Relaxed structures: PdAs2

The outermost plane of As on both faces of a (001) film of PdAs2 was replaced by P, Sb or Bi. The film has 18 atoms in its cell. They relaxed, at the in-plane lattice that an earlier step gave it.

A (001) film of PdAs2, about 9 Å thick, relaxed in PBEsol (VASP):
18
Lattice="5.9979 0 0 0 5.9979 0 0 0 20.3936" pbc="T T F"
As 5.178 1.362 6.685
As 3.819 4.36 6.685
Pd 3.011 0.512 7.46
Pd 5.986 3.511 7.46
As 2.304 2.798 7.801
As 0.695 5.797 7.801
As 5.258 2.258 9.501
As 3.738 5.257 9.501
Pd 0 0 10.197
Pd 2.999 2.999 10.197
As 2.259 0.741 10.893
As 0.739 3.74 10.893
As 5.303 0.201 12.593
As 3.694 3.199 12.593
Pd 0.012 2.487 12.934
Pd 2.987 5.485 12.934
As 2.179 1.637 13.708
As 0.82 4.636 13.708

A (001) film of PdAs2, about 9 Å thick, with P for the outermost As, relaxed in PBEsol (VASP):
18
Lattice="5.9979 0 0 0 5.9979 0 0 0 20.0819" pbc="T T F"
P 5.197 2.035 7.088
P 3.8 5.034 7.088
Pd 3.048 1.187 7.158
Pd 5.948 4.186 7.158
As 0.793 0.389 7.544
As 2.206 3.388 7.544
As 5.185 2.202 9.486
As 3.812 5.201 9.486
Pd 0 0 10.041
Pd 2.999 2.999 10.041
As 2.186 0.797 10.596
As 0.813 3.796 10.596
As 3.792 2.61 12.537
As 5.205 5.608 12.537
Pd 0.05 1.812 12.924
Pd 2.949 4.811 12.924
P 2.198 0.964 12.994
P 0.801 3.963 12.994

A (001) film of PdAs2, about 9 Å thick, with Sb for the outermost As, relaxed in PBEsol (VASP):
18
Lattice="5.9979 0 0 0 5.9979 0 0 0 20.0819" pbc="T T F"
Sb 5.182 1.39 6.132
Sb 3.815 4.389 6.132
Pd 3.009 0.538 7.374
Pd 5.987 3.537 7.374
As 2.3 2.83 7.632
As 0.699 5.829 7.632
As 5.281 2.269 9.351
As 3.716 5.268 9.351
Pd 0 0 10.041
Pd 2.999 2.999 10.041
As 2.282 0.73 10.731
As 0.717 3.729 10.731
As 5.299 0.169 12.45
As 3.698 3.168 12.45
Pd 0.01 2.461 12.708
Pd 2.989 5.46 12.708
Sb 2.183 1.608 13.95
Sb 0.816 4.607 13.95

A (001) film of PdAs2, about 9 Å thick, with Bi for the outermost As, relaxed in PBEsol (VASP):
18
Lattice="5.9979 0 0 0 5.9979 0 0 0 20.0819" pbc="T T F"
Bi 5.294 0.962 5.856
Bi 3.703 3.961 5.856
Pd 2.963 0.236 7.178
Pd 0.036 3.235 7.178
As 2.313 2.528 7.713
As 0.686 5.527 7.713
As 5.311 2.286 9.321
As 3.686 5.285 9.321
Pd 0 0 10.041
Pd 2.999 2.999 10.041
As 2.312 0.713 10.761
As 0.687 3.712 10.761
As 5.312 0.471 12.369
As 3.685 3.47 12.369
Pd 5.962 2.763 12.904
Pd 3.035 5.762 12.904
Bi 2.295 2.037 14.226
Bi 0.704 5.036 14.226
